Relaxed structures: LiScTl2F6

One point defect at a time was put into LiScTl2F6: Sc vacancy; Tl vacancy; Tl interstitial. The perfect cell has 40 atoms. Its lattice was held, and the atoms relaxed.

LiScTl2F6 (Fm-3m), relaxed in r2SCAN:
{"group": "Fm-3m", "cell": {"a": 8.334}, "sites": [["F", "24e", 0, 0, 0.2563], ["Li", "4a", 0, 0, 0], ["Sc", "4b", 0, 0, 0.5], ["Tl", "8c", 0.25, 0.25, 0.25]]}

A neutral Sc vacancy in LiScTl2F6 (Fm-3m), 40-atom cell, spin-polarized, relaxed in r2SCAN:
39
Lattice="0 0 -8.334 0 -8.3338 0 -8.3338 0 0" pbc="T T T"
F -2.084 -0.158 -8.328
Sc -4.098 -0.019 -8.283
F -6.347 -4.278 -8.236
F -8.288 -2.305 -8.172
F -2.081 -4.302 -8.15
F -3.7 -6.396 -7.666
F -0.346 -4.678 -6.352
F -4.237 -3.925 -6.439
Tl -1.857 -1.876 -6.323
F -4.271 -0.399 -6.282
F -0.075 -8.227 -6.183
Tl -6.285 -6.323 -6.208
Tl -2.528 -5.256 -6.116
Tl -5.854 -2.324 -5.58
F -3.676 -6.438 -4.764
F -6.464 -4.143 -4.383
F -8.171 -2.02 -4.352
F -1.948 -4.224 -4.317
F -6.302 -0.006 -4.259
Li -3.948 -0.021 -4.348
Sc -0.013 -8.311 -4.153
F -0.06 -6.307 -4.103
Li -0.005 -4.271 -4.096
F -2.013 -0.17 -4.146
F -4.308 -1.903 -4.037
Tl -6.013 -5.997 -2.364
Tl -2.435 -2.367 -2.335
Tl -2.256 -6.124 -2.232
F -8.283 -0.111 -2.152
F -0.04 -4.145 -2.055
F -4.112 -8.11 -1.951
Tl -6.282 -2.021 -2.015
F -4.178 -4.327 -1.797
Li -0.085 -8.186 -0.15
F -0.029 -6.266 -0.208
Sc -8.329 -4.281 -0.065
F -4.246 -2.004 -0.137
F -6.076 -8.106 -0.034
Li -4.423 -3.899 -0.04

A neutral Sc vacancy in LiScTl2F6 (Fm-3m), 40-atom cell, spin-polarized, relaxed in PBEsol:
39
Lattice="0 0 -8.3079 0 -8.3077 0 -8.3077 0 0" pbc="T T T"
Sc -4.089 -0.018 -8.262
F -6.327 -4.302 -8.224
F -2.075 -4.264 -8.133
F -8.227 -2.309 -8.107
F -3.688 -6.379 -7.637
F -4.232 -3.886 -6.432
F -0.344 -4.7 -6.336
Tl -1.835 -1.865 -6.311
F -4.263 -0.427 -6.269
F -0.07 -8.193 -6.162
Tl -6.26 -6.305 -6.183
Tl -2.53 -5.218 -6.095
Tl -5.844 -2.31 -5.533
F -3.665 -6.414 -4.74
F -6.438 -4.174 -4.37
F -8.116 -2.015 -4.364
F -1.94 -4.178 -4.299
Li -3.938 -0.018 -4.318
F -6.277 -8.284 -4.238
Sc -0.011 -8.282 -4.14
F -0.066 -6.292 -4.066
Li -0.002 -4.268 -4.079
F -1.999 -0.194 -4.128
F -4.302 -1.883 -3.965
Tl -6.004 -5.982 -2.353
Tl -2.436 -2.365 -2.324
Tl -2.254 -6.089 -2.232
F -8.253 -0.146 -2.148
F -0.05 -4.099 -2.045
Tl -6.28 -2.014 -2.004
F -4.098 -8.033 -1.942
F -4.156 -4.337 -1.809
Li -0.08 -8.159 -0.153
F -0.043 -6.248 -0.247
F -4.242 -1.99 -0.184
Sc -8.302 -4.275 -0.068
Li -4.411 -3.89 -0.056
F -6.059 -8.069 -0.038
F -2.082 -0.179 -0.001

A neutral Tl vacancy in LiScTl2F6 (Fm-3m), 40-atom cell, spin-polarized, relaxed in r2SCAN:
{"group": "P-43m", "cell": {"a": 8.334}, "sites": [["F", "12i", 0.0092, 0.2501, 0.2501], ["F", "12i", 0.2447, 0.2447, 0.4965], ["Li", "4e", 0.2599, 0.2599, 0.7401], ["Sc", "4e", 0.2549, 0.2549, 0.2549], ["Tl", "1a", 0, 0, 0], ["Tl", "3c", 0, 0.5, 0.5], ["Tl", "3d", 0, 0, 0.5]]}

A neutral Tl vacancy in LiScTl2F6 (Fm-3m), 40-atom cell, spin-polarized, relaxed in PBEsol:
{"group": "P-43m", "cell": {"a": 8.308}, "sites": [["F", "12i", 0.0086, 0.2494, 0.2494], ["F", "12i", 0.2441, 0.2441, 0.4957], ["Li", "4e", 0.2578, 0.2578, 0.7422], ["Sc", "4e", 0.2544, 0.2544, 0.2544], ["Tl", "1a", 0, 0, 0], ["Tl", "3c", 0, 0.5, 0.5], ["Tl", "3d", 0, 0, 0.5]]}

A neutral Tl interstitial in LiScTl2F6 (Fm-3m), 40-atom cell, relaxed in r2SCAN:
41
Lattice="0 0 -8.3339 0 -8.3338 0 -8.3337 0 0" pbc="T T T"
Li -8.331 -8.291 -8.285
F -6.276 -4.157 -8.286
F -1.97 -4.168 -8.31
F -6.048 -0.047 -8.259
Sc -4.016 -0.046 -8.325
Tl -2.095 -6.342 -6.351
Tl -6.128 -6.237 -6.419
F -8.327 -4.171 -6.432
Tl -6.191 -2.086 -6.37
Tl -2.071 -1.889 -6.395
F -8.241 -8.271 -6.284
F -4.071 -8.328 -6.297
F -3.799 -4.152 -5.965
F -6.223 -4.165 -4.901
Tl -1.419 -4.038 -4.412
Sc -8.153 -8.291 -4.265
F -1.856 -8.295 -4.277
F -6.136 -8.307 -4.242
F -7.99 -1.939 -4.21
Li -4.215 -0.018 -4.233
F -7.911 -6.279 -4.127
F -4.223 -6.175 -4.088
F -4.257 -2.133 -4.092
Sc -4.418 -4.156 -4.034
Li -7.273 -4.633 -3.508
F -5.786 -4.251 -2.557
F -3.384 -4.115 -2.272
F -8.271 -8.306 -2.222
Tl -2.001 -6.384 -2.179
Tl -1.966 -1.867 -2.151
F -0.032 -4.152 -2.095
Tl -6.251 -1.858 -1.993
F -4.041 -0.036 -2.031
Tl -6.13 -6.633 -1.883
Li -3.875 -4.103 -0.321
F -1.991 -8.286 -0.077
F -4.054 -6.342 -0.076
F -8.272 -6.21 -0.064
Sc -8.288 -4.166 -0.07
F -4.064 -2.072 -0.107
F -8.298 -2.116 -0.045

A neutral Tl interstitial in LiScTl2F6 (Fm-3m), 40-atom cell, relaxed in PBEsol:
41
Lattice="0 0 -8.3079 0 -8.3078 0 -8.3076 0 0" pbc="T T T"
Li -8.299 -8.261 -8.263
F -1.96 -4.16 -8.275
Sc -4.01 -0.038 -8.304
F -6.252 -4.142 -8.242
F -6.037 -0.045 -8.233
Tl -6.113 -6.222 -6.399
F 0.001 -4.159 -6.404
Tl -6.174 -2.073 -6.351
Tl -2.056 -1.897 -6.395
F -8.221 -8.244 -6.265
Tl -2.094 -6.311 -6.332
F -4.046 -0.001 -6.284
F -3.767 -4.136 -5.943
F -6.19 -4.154 -4.895
Tl -1.416 -4.022 -4.386
Sc -8.139 -8.268 -4.256
F -1.862 -8.27 -4.265
F -6.126 -8.281 -4.234
F -7.981 -1.939 -4.193
Li -4.188 -0.027 -4.223
F -7.906 -6.259 -4.113
F -4.197 -6.153 -4.075
F -4.24 -2.128 -4.074
Sc -4.397 -4.142 -4.02
Li -7.25 -4.61 -3.5
F -5.762 -4.237 -2.539
F -3.359 -4.104 -2.265
F -8.252 -8.281 -2.214
Tl -1.993 -6.365 -2.178
F -0.04 -4.134 -2.083
Tl -1.958 -1.861 -2.141
Tl -6.237 -1.842 -1.994
F -4.026 -0.036 -2.028
Tl -6.113 -6.626 -1.895
Li -3.87 -4.101 -0.319
F -1.992 -8.258 -0.061
F -4.049 -6.315 -0.078
F -8.238 -6.191 -0.072
Sc -8.256 -4.155 -0.065
F -4.051 -2.058 -0.098
F -8.268 -2.109 -0.048
